Relaxed structures: NbSi5C3Ge3

In NbSi5C3Ge3, every Nb atom was replaced by Ta or Pb. Each began in the structure of NbSi5C3Ge3, and the atoms and the lattice relaxed within its symmetry.

NbSi5C3Ge3 (P3m1), unstable to distortion according to a learned potential, relaxed in rev-vdW-DF2 (Quantum ESPRESSO):
{"group": "P3m1", "cell": {"a": 3.016, "c": 22.516}, "sites": [["C", "1b", "1/3", "2/3", 0.2873], ["C", "1c", "2/3", "1/3", 0.1743], ["C", "1c", "2/3", "1/3", 0.4007], ["Ge", "1b", "1/3", "2/3", 0.5415], ["Ge", "1b", "1/3", "2/3", 0.9915], ["Ge", "1c", "2/3", "1/3", 0.7773], ["Nb", "1b", "1/3", "2/3", 0.8726], ["Si", "1b", "1/3", "2/3", 0.2033], ["Si", "1b", "1/3", "2/3", 0.4303], ["Si", "1c", "2/3", "1/3", 0.0895], ["Si", "1c", "2/3", "1/3", 0.3166], ["Si", "1c", "2/3", "1/3", 0.6651]]}

TaSi5C3Ge3 (P3m1), unstable to distortion according to a learned potential, relaxed in rev-vdW-DF2 (Quantum ESPRESSO):
{"group": "P3m1", "cell": {"a": 3.003, "c": 23.01}, "sites": [["C", "1b", "1/3", "2/3", 0.2915], ["C", "1c", "2/3", "1/3", 0.1807], ["C", "1c", "2/3", "1/3", 0.4026], ["Ge", "1b", "1/3", "2/3", 0.5403], ["Ge", "1b", "1/3", "2/3", 0.9796], ["Ge", "1c", "2/3", "1/3", 0.7708], ["Si", "1b", "1/3", "2/3", 0.2092], ["Si", "1b", "1/3", "2/3", 0.4315], ["Si", "1c", "2/3", "1/3", 0.0979], ["Si", "1c", "2/3", "1/3", 0.3201], ["Si", "1c", "2/3", "1/3", 0.6608], ["Ta", "1b", "1/3", "2/3", 0.865]]}

PbSi5C3Ge3 (P3m1), unstable to distortion according to a learned potential, relaxed in rev-vdW-DF2 (Quantum ESPRESSO):
{"group": "P3m1", "cell": {"a": 3.166, "c": 22.041}, "sites": [["C", "1b", "1/3", "2/3", 0.2946], ["C", "1c", "2/3", "1/3", 0.1807], ["C", "1c", "2/3", "1/3", 0.4094], ["Ge", "1b", "1/3", "2/3", 0.0204], ["Ge", "1b", "1/3", "2/3", 0.5476], ["Ge", "1c", "2/3", "1/3", 0.7412], ["Pb", "1b", "1/3", "2/3", 0.8714], ["Si", "1b", "1/3", "2/3", 0.2081], ["Si", "1b", "1/3", "2/3", 0.437], ["Si", "1c", "2/3", "1/3", 0.0938], ["Si", "1c", "2/3", "1/3", 0.3226], ["Si", "1c", "2/3", "1/3", 0.6232]]}

PbSi5C3Ge3 (P3m1), held on the lattice of NbSi5C3Ge3, relaxed in rev-vdW-DF2 (Quantum ESPRESSO):
{"group": "P3m1", "cell": {"a": 3.015, "c": 22.522}, "sites": [["C", "1b", "1/3", "2/3", 0.2955], ["C", "1c", "2/3", "1/3", 0.1837], ["C", "1c", "2/3", "1/3", 0.4078], ["Ge", "1b", "1/3", "2/3", 0.0033], ["Ge", "1b", "1/3", "2/3", 0.5432], ["Ge", "1c", "2/3", "1/3", 0.7455], ["Pb", "1b", "1/3", "2/3", 0.8691], ["Si", "1b", "1/3", "2/3", 0.2116], ["Si", "1b", "1/3", "2/3", 0.436], ["Si", "1c", "2/3", "1/3", 0.0991], ["Si", "1c", "2/3", "1/3", 0.3236], ["Si", "1c", "2/3", "1/3", 0.6317]]}
